Relaxed structures: WMoN2

One point defect at a time was put into WMoN2: Mo vacancy (site 1 of 2); W vacancy (site 2 of 2). The perfect cell has 32 atoms. Its lattice was held, and the atoms relaxed.

A neutral Mo vacancy (site 1 of 2) in WMoN2 (P3m1), 32-atom cell, relaxed in PBEsol (VASP):
{"group": "P3m1", "cell": {"a": 5.67, "c": 11.411}, "sites": [["Mo", "1b", "1/3", "2/3", 0.9826], ["Mo", "3d", 0.331, 0.1655, 0.7515], ["Mo", "3d", 0.3355, 0.1677, 0.9963], ["N", "1a", 0, 0, 0.1303], ["N", "1a", 0, 0, 0.3712], ["N", "1c", "2/3", "1/3", 0.6343], ["N", "1c", "2/3", "1/3", 0.8677], ["N", "3d", 0.0001, 0.5001, 0.3683], ["N", "3d", 0.1658, 0.3316, 0.6264], ["N", "3d", 0.1664, 0.3328, 0.8735], ["N", "3d", 0.5004, 0.0007, 0.1313], ["W", "1b", "1/3", "2/3", 0.2486], ["W", "1b", "1/3", "2/3", 0.516], ["W", "3d", 0.335, 0.1675, 0.2489], ["W", "3d", 0.3376, 0.1688, 0.503]]}

A neutral W vacancy (site 2 of 2) in WMoN2 (P3m1), 32-atom cell, relaxed in PBEsol (VASP):
{"group": "P3m1", "cell": {"a": 5.67, "c": 11.411}, "sites": [["Mo", "1a", 0, 0, 0.7417], ["Mo", "1a", 0, 0, 0.9967], ["Mo", "3d", 0.0005, 0.5002, 0.998], ["Mo", "3d", 0.5033, 0.0066, 0.7494], ["N", "1b", "1/3", "2/3", 0.6252], ["N", "1b", "1/3", "2/3", 0.87], ["N", "1c", "2/3", "1/3", 0.1324], ["N", "1c", "2/3", "1/3", 0.371], ["N", "3d", 0.1662, 0.3323, 0.1327], ["N", "3d", 0.1685, 0.3371, 0.3705], ["N", "3d", 0.3322, 0.1661, 0.8707], ["N", "3d", 0.3351, 0.1676, 0.6262], ["W", "1a", 0, 0, 0.257], ["W", "3d", 0.0043, 0.5022, 0.251], ["W", "3d", 0.5009, 0.0018, 0.5029]]}
